Tetragonal V5W4Cr from first principles

The starting structure is a calculated one from the Alexandria database (agm006120646).

How was it computed?
r2SCAN: meta-GGA DFT (our DFT code), gave the structure
HSE06: hybrid DFT (our DFT code), at the r2SCAN geometry
PBEsol: plane-wave DFT (our DFT code), relaxed for itself
PET-OMat-S: machine-learned potential, relaxed for itself

Computing times, on virtual CPUs of a shared Intel Xeon server
Method | k-points | One run
r2SCAN (our DFT code) | 11×11×2 | 95 s on 1 CPU
r2SCAN (VASP) | 11×11×2 | not given
PBEsol (our DFT code) | 11×11×2 | 62 s on 1 CPU
r2SCAN (our DFT code, second run) | 11×11×2 | 62 s on 1 CPU
HSE06 (our DFT code) | 10×10×2 | 70 s on 6 CPUs
HSE12s (our DFT code) | 10×10×2 | 85 s on 6 CPUs
PET-OMat-S | n/a | under 1 s on 1 CPU
One run is the wall time to compute the 10-atom cell from scratch, at fixed geometry with those k-points, plus any analysis of its bands, orbitals and charges, which differs between methods.

The properties listed below are for a state with no moment on Cr. HSE06 tends to make a metal's bands too wide and its moments too large, so a GGA is often nearer to measurement. The density of states is a broadened average over interpolated bands, and can be 20% or more from the value at the Fermi level itself.

What does the calculation predict?
Property | r2SCAN | HSE06 | PBEsol | PET-OMat-S
Formation energy (eV/atom) | −0.036 | n/a | −0.066 | −0.056
Volume per atom (Å³) | 14.00 | n/a | 13.75 | 14.24
Bulk modulus (GPa) | n/a | n/a | 258 | 230
Density of states at E_F (states/eV per atom) | 0.86 | 0.72 | 0.83 | n/a
Shear modulus (GPa) | n/a | n/a | 61 | 50
Debye temperature from elasticity (K) | n/a | n/a | 310 | 283
Highest phonon at Γ (cm⁻¹) | n/a | n/a | 331 | 310

It has no band gap in r2SCAN, and the states at the Fermi level are mainly V d and W d. It has none in HSE06 or HSE12s either.

What is known of its stability?
At 0 K, PBEsol finds no imaginary vibration at the zone centre.

Where are the atoms?
The crystal is tetragonal (P4/mmm). Its primitive cell in POSCAR format:
V5W4Cr
1.0
3.0388 0 0
0 3.0388 0
0 0 15.166
V Cr W
5 1 4
Direct
0 0 0
0 0 0.2037
0 0 0.7963
0 0 0.4072
0 0 0.5928
0.5 0.5 0.5
0.5 0.5 0.1018
0.5 0.5 0.8982
0.5 0.5 0.305
0.5 0.5 0.695